Relaxed structures: Ca3MoO6

In Ca3MoO6, one O atom in 24 (site 1 of 2) was replaced by P or S. All runs used one cell of 40 atoms, in which the atoms and the lattice relaxed.

Ca3MoO6 (R-3), relaxed in HSE06:
{"group": "R-3", "cell": {"a": 9.334, "c": 10.951}, "sites": [["Ca", "18f", 0.0419, 0.7724, 0.2053], ["Mo", "3a", 0, 0, 0], ["Mo", "3b", 0, 0, 0.5], ["O", "18f", 0.0263, 0.8497, 0.8971], ["O", "18f", 0.028, 0.8438, 0.4043]]}

Ca3MoO6 (R-3), relaxed in r2SCAN+D3(BJ):
{"group": "R-3", "cell": {"a": 9.318, "c": 10.891}, "sites": [["Ca", "18f", 0.0424, 0.7722, 0.2045], ["Mo", "3a", 0, 0, 0], ["Mo", "3b", 0, 0, 0.5], ["O", "18f", 0.0264, 0.8413, 0.4034], ["O", "18f", 0.0266, 0.8486, 0.8959]]}

P substituting for O (site 1 of 2) in Ca3MoO6 (R-3), 1 in 24, spin-polarized, relaxed in HSE06:
40
Lattice="4.5585 2.9295 -7.4614 -4.6659 2.8895 -7.546 0.089 5.4089 7.3514" pbc="T T T"
O 1.462 5.496 -10.471
O -1.076 4.415 -10.42
O -0.618 7.297 -10.405
Mo -0.085 5.702 -9.349
O -1.742 5.948 -8.426
O 0.483 4.194 -8.323
O 0.855 6.88 -8.272
Mo 0.075 10.911 -7.518
O 0.674 9.581 -6.389
O -3.554 3.859 -6.342
Ca -2.32 5.902 -6.21
Ca 1.553 7.421 -6.16
O 3.136 2.769 -6.096
Ca 0.935 3.437 -6.115
Ca -1.424 9.127 -5.197
Ca -2.213 2.459 -5.145
Ca 3.81 4.749 -5.079
O -0.488 7.023 -5.092
O -0.924 4.406 -4.926
O 1.59 5.416 -4.941
Mo 0.042 5.664 -3.892
O -1.596 6.009 -2.847
Ca -3.871 6.353 -2.785
O 0.542 4.237 -2.719
O 0.919 6.859 -2.67
Ca 2.246 8.715 -2.531
Ca 1.385 2.019 -2.368
Ca -1.621 4.039 -1.799
Ca 2.262 5.242 -1.467
Ca -0.878 7.818 -1.496
O -3.181 8.112 -1.402
O 3.67 7.173 -1.26
P -0.846 1.876 -0.49
O -0.922 4.805 0.314
O -0.434 7.235 0.733
O 1.727 5.256 0.785
Mo 0.066 5.546 1.636
O 0.478 3.832 2.567
O -1.496 5.656 2.769
O 1.004 6.733 2.847

P substituting for O (site 1 of 2) in Ca3MoO6 (R-3), 1 in 24, spin-polarized, relaxed in PBEsol:
40
Lattice="4.5589 2.8827 -7.4051 -4.6582 2.8524 -7.4805 0.0766 5.3684 7.3063" pbc="T T T"
O 1.487 5.414 -10.397
O -0.695 7.18 -10.355
O -1.065 4.318 -10.323
Mo -0.082 5.64 -9.275
O -1.726 5.865 -8.307
O 0.88 6.952 -8.301
O 0.523 4.174 -8.206
Mo 0.046 10.797 -7.459
O -3.562 3.861 -6.284
O 0.663 9.486 -6.29
Ca 1.544 7.345 -6.157
Ca -2.319 5.843 -6.113
O 3.11 2.736 -6.042
Ca 0.918 3.359 -6.008
Ca -2.228 2.423 -5.123
Ca 3.791 4.72 -5.06
O -0.48 6.961 -5.089
Ca -1.433 9.028 -5.141
O -0.94 4.332 -4.869
O 1.599 5.364 -4.932
Mo 0.053 5.616 -3.857
O -1.588 5.967 -2.816
O 0.574 4.163 -2.692
Ca -3.865 6.181 -2.666
O 0.921 6.804 -2.614
Ca 2.249 8.622 -2.493
Ca 1.4 1.975 -2.329
Ca -1.597 3.985 -1.821
Ca -0.878 7.758 -1.473
Ca 2.238 5.171 -1.438
O -3.173 8.013 -1.387
O 3.637 7.069 -1.263
P -0.841 1.865 -0.491
O -0.903 4.689 0.309
O -0.477 7.161 0.722
O 1.738 5.202 0.793
Mo 0.055 5.478 1.656
O 0.49 3.794 2.619
O -1.531 5.596 2.759
O 0.998 6.714 2.839

P substituting for O (site 1 of 2) in Ca3MoO6 (R-3), 1 in 24, spin-polarized, relaxed in r2SCAN:
40
Lattice="4.5775 2.9035 -7.4393 -4.6888 2.8777 -7.5203 0.0784 5.3987 7.3377" pbc="T T T"
O -1.077 4.358 -10.375
O 1.472 5.454 -10.447
O -0.71 7.224 -10.41
Mo -0.095 5.681 -9.323
O -1.744 5.907 -8.358
O 0.864 7 -8.352
O 0.502 4.217 -8.248
Mo 0.051 10.872 -7.486
O -3.577 3.868 -6.306
O 0.66 9.54 -6.335
Ca 1.544 7.392 -6.196
O 3.136 2.752 -6.069
Ca -2.334 5.876 -6.148
Ca 0.925 3.384 -6.041
Ca -1.442 9.085 -5.17
Ca -2.236 2.438 -5.139
Ca 3.807 4.755 -5.085
O -0.486 7 -5.112
O 1.597 5.404 -4.951
O -0.941 4.368 -4.886
Mo 0.051 5.657 -3.878
O -1.599 6.01 -2.839
O 0.568 4.205 -2.707
Ca -3.893 6.226 -2.685
O 0.916 6.845 -2.632
Ca 2.256 8.671 -2.515
Ca 1.403 1.995 -2.352
Ca -1.611 4.017 -1.836
Ca -0.894 7.809 -1.478
Ca 2.251 5.211 -1.443
O -3.201 8.074 -1.392
O 3.662 7.119 -1.255
P -0.857 1.87 -0.509
O -0.91 4.749 0.304
O -0.473 7.208 0.727
O 1.739 5.23 0.799
Mo 0.055 5.513 1.654
O 0.486 3.822 2.621
O -1.532 5.626 2.764
O 0.997 6.752 2.841

P substituting for O (site 1 of 2) in Ca3MoO6 (R-3), 1 in 24, spin-polarized, relaxed in r2SCAN+D3(BJ):
40
Lattice="4.5596 2.8878 -7.405 -4.6774 2.8625 -7.4897 0.0812 5.3745 7.3077" pbc="T T T"
O 1.461 5.424 -10.407
O -0.736 7.181 -10.37
O -1.075 4.325 -10.326
Mo -0.104 5.655 -9.282
O -1.745 5.872 -8.311
O 0.858 7.002 -8.341
O 0.502 4.209 -8.197
Mo 0.045 10.821 -7.451
O -3.565 3.852 -6.281
O 0.655 9.489 -6.304
Ca 1.541 7.35 -6.187
Ca -2.325 5.843 -6.111
O 3.121 2.738 -6.034
Ca 0.919 3.362 -6.003
Ca -2.233 2.42 -5.121
Ca 3.793 4.738 -5.063
O -0.48 6.965 -5.103
Ca -1.438 9.036 -5.142
O -0.944 4.339 -4.854
O 1.596 5.38 -4.933
Mo 0.055 5.635 -3.86
O -1.595 5.994 -2.83
O 0.571 4.18 -2.694
Ca -3.884 6.178 -2.658
O 0.913 6.816 -2.61
Ca 2.252 8.629 -2.501
Ca 1.394 1.983 -2.335
Ca -1.606 3.995 -1.851
Ca -0.894 7.779 -1.467
Ca 2.238 5.186 -1.428
O -3.194 8.039 -1.394
O 3.643 7.084 -1.248
P -0.868 1.867 -0.506
O -0.892 4.716 0.29
O -0.476 7.173 0.721
O 1.744 5.206 0.803
Mo 0.058 5.482 1.649
O 0.491 3.801 2.621
O -1.533 5.587 2.749
O 0.99 6.727 2.835
